Computed properties of InAuAlAs3 (Cm)

InAuAlAs3 was built from InGaAlSb3 (Cm; itself made from GaSb by substitution) by replacing Sb by As, then replacing Ga by Au.

How was it computed?
The geometry is from r2SCAN (our DFT code, 500 eV cutoff) under symmetry constraints. Values from PBEsol (Quantum ESPRESSO) and the machine-learned potential PET-OMat-S follow a separate relaxation.

Computing times, on virtual CPUs of a shared Intel Xeon (Granite Rapids) server
Method | k-points | One run
r2SCAN (our DFT code) | 10×10×8 | 2.8 min on 4 CPUs
r2SCAN (GPAW) | 10×10×8 | not given
PBEsol (Quantum ESPRESSO) | 10×10×8 | not given
PET-OMat-S | n/a | under 1 s on 1 CPU
One run is the wall time to compute the 6-atom cell from scratch, at fixed geometry with those k-points, plus any analysis of its bands, orbitals and charges, which differs between methods.

The density of states is a broadened average over interpolated bands, and can be 20% or more from the value at the Fermi level itself.

What does the calculation predict?
Property | r2SCAN | PBEsol | PET-OMat-S
Formation energy (eV/atom) | −0.161 | −0.036 | −0.096
Volume per atom (Å³) | 25.09 | 24.88 | 25.99
Bulk modulus (GPa) | n/a | n/a | 59
Density of states at E_F (states/eV per atom) | 0.44 | 0.45 | n/a

It has no band gap in r2SCAN.

What is known of its stability?
At 0 K, PET-OMat-S finds no imaginary vibration in a supercell of 48 atoms.

Where are the atoms?
The crystal is monoclinic (Cm). Its primitive cell in POSCAR format:
InAuAlAs3
1.0
4.5922 2.0776 5.3443
4.5922 -2.0776 5.3443
2.366 0 -5.1345
Al Au In As
1 1 1 3
Direct
0.6639 0.6639 0.6641
0 0 0.0011
0.3334 0.3334 0.3379
0.51 0.51 0.771
0.8302 0.8302 0.051
0.1624 0.1624 0.4248